Computed properties of BaCa3Ge4O12 (Pm)

BaCa3Ge4O12 was modelled from CaGeO3 (Pnma) by replacing 25% of the Ca by Sr in an ordered pattern, then replacing Sr by Ba.

We optimised the atoms and lattice with plane-wave PBEsol in VASP, keeping the symmetry. We then ran the hybrid HSE06 (VASP) and r2SCAN (VASP) on the result. For comparison we relaxed it with the machine-learned potential SevenNet-l3i5.

Computing times, on virtual CPUs of a shared Intel Xeon server
Method | k-points | One run
PBEsol (VASP) | 4×3×4 | 3.4 min on 2 CPUs
r2SCAN (VASP) | 4×3×4 | 3.2 min on 4 CPUs
mTASK (VASP) | 4×3×4 | 17 min on 4 CPUs
B1WC (VASP) | 2×2×2 | 4 min on 16 CPUs
HSE06 (VASP) | 2×2×2 | 5.1 min on 16 CPUs
SevenNet-l3i5 | n/a | 1.3 s on 1 CPU
One run is the wall time to compute the 20-atom cell from scratch, at fixed geometry with those k-points, plus any analysis of its bands, orbitals and charges, which differs between methods.

The crystal is monoclinic (Pm). Its primitive cell in extended XYZ format, in Å:
20
Lattice="5.3624 0 -0.0152 0 7.5494 0 -0.0151 0 5.361" pbc="T T T"
O 2.712 1.887 3.013
O 2.619 5.662 2.35
O 0.158 5.662 0.349
O 5.199 1.887 5.199
O 1.201 4.047 3.882
O 4.104 3.735 1.412
O 1.533 3.533 1.136
O 3.898 4.072 4.121
O 3.898 7.253 4.121
O 1.533 0.242 1.136
O 4.104 0.04 1.412
O 1.201 7.277 3.882
Ba 0.036 1.887 2.669
Ca 5.195 5.662 2.689
Ca 2.582 5.662 0.001
Ca 2.83 1.887 0.028
Ge 0.013 7.509 0.005
Ge 2.656 7.511 2.67
Ge 2.656 3.814 2.67
Ge 0.013 3.815 0.005

Property | Method and value
Band gap (eV) | PBEsol gives 1.50, HSE06 gives 3.02, r2SCAN gives 2.00
Formation energy (eV/atom) | PBEsol gives −2.329, SevenNet-l3i5 gives −2.155
Volume per atom (Å³) | PBEsol gives 10.85, SevenNet-l3i5 gives 11.32
Harmonic-mean electron mass (m_e) | PBEsol gives 0.468, r2SCAN gives 0.414

In PBEsol the gap is nearly direct; the valence edge is mainly O p; the conduction edge is mainly Ge s and O p.